Relaxed structures: Mg2Cd2HgTe5

In Mg2Cd2HgTe5, every Te atom was replaced by S or Se. Each began in the structure of Mg2Cd2HgTe5, and the atoms and the lattice relaxed within its symmetry.

Mg2Cd2HgTe5 (Imm2), relaxed in r2SCAN+SOC (our DFT code):
{"group": "Imm2", "cell": {"a": 4.626, "b": 23.081, "c": 6.486}, "sites": [["Cd", "4d", 0, 0.1997, 0.9997], ["Hg", "2a", 0, 0, 0.0001], ["Mg", "4d", 0, 0.4005, 0.001], ["Te", "2b", 0, 0.5, 0.7545], ["Te", "4d", 0, 0.0999, 0.7435], ["Te", "4d", 0, 0.3013, 0.7535]]}

Mg2Cd2HgTe5 (Imm2), relaxed in PBEsol+D3 (SIESTA):
{"group": "Imm2", "cell": {"a": 4.539, "b": 22.661, "c": 6.35}, "sites": [["Cd", "4d", 0, 0.1993, 0.9973], ["Hg", "2a", 0, 0, 0.0059], ["Mg", "4d", 0, 0.3989, 0.0005], ["Te", "2b", 0, 0.5, 0.7568], ["Te", "4d", 0, 0.0992, 0.747], ["Te", "4d", 0, 0.3001, 0.7489]]}

Mg2Cd2HgS5 (Imm2), relaxed in PBEsol (our DFT code):
{"group": "Imm2", "cell": {"a": 4.096, "b": 20.43, "c": 5.714}, "sites": [["Cd", "4d", 0, 0.1997, 0.0001], ["Hg", "2a", 0, 0, 0.9987], ["Mg", "4d", 0, 0.4006, 0.0013], ["S", "2b", 0, 0.5, 0.7626], ["S", "4d", 0, 0.1008, 0.7365], ["S", "4d", 0, 0.3026, 0.7566]]}

Mg2Cd2HgSe5 (Imm2), relaxed in PBEsol (our DFT code):
{"group": "Imm2", "cell": {"a": 4.289, "b": 21.38, "c": 5.983}, "sites": [["Cd", "4d", 0, 0.1998, 0], ["Hg", "2a", 0, 0, 0.9992], ["Mg", "4d", 0, 0.4004, 0.0014], ["Se", "2b", 0, 0.5, 0.7606], ["Se", "4d", 0, 0.1007, 0.7388], ["Se", "4d", 0, 0.302, 0.7549]]}

Mg2Cd2HgSe5 (Imm2), relaxed in r2SCAN+SOC (our DFT code):
{"group": "Imm2", "cell": {"a": 4.305, "b": 21.477, "c": 6.021}, "sites": [["Cd", "4d", 0, 0.1996, 0.0001], ["Hg", "2a", 0, 0, 0.001], ["Mg", "4d", 0, 0.4008, 0.9987], ["Se", "2b", 0, 0.5, 0.2387], ["Se", "4d", 0, 0.1004, 0.2633], ["Se", "4d", 0, 0.3027, 0.2431]]}

Mg2Cd2HgSe5 (Imm2), relaxed in LDA (CP2K):
{"group": "Imm2", "cell": {"a": 4.268, "b": 21.284, "c": 5.943}, "sites": [["Cd", "4d", 0, 0.1995, 0.9993], ["Hg", "2a", 0, 0, 0.0002], ["Mg", "4d", 0, 0.4, 0.9999], ["Se", "2b", 0, 0.5, 0.2401], ["Se", "4d", 0, 0.1005, 0.26], ["Se", "4d", 0, 0.3013, 0.2457]]}

Mg2Cd2HgSe5 (Imm2), relaxed in PBEsol+D3 (SIESTA):
{"group": "Imm2", "cell": {"a": 4.277, "b": 21.278, "c": 5.824}, "sites": [["Cd", "4d", 0, 0.2005, 0.9996], ["Hg", "2a", 0, 0, 0.0014], ["Mg", "4d", 0, 0.4008, 0.998], ["Se", "2b", 0, 0.5, 0.2412], ["Se", "4d", 0, 0.101, 0.2606], ["Se", "4d", 0, 0.3023, 0.2456]]}
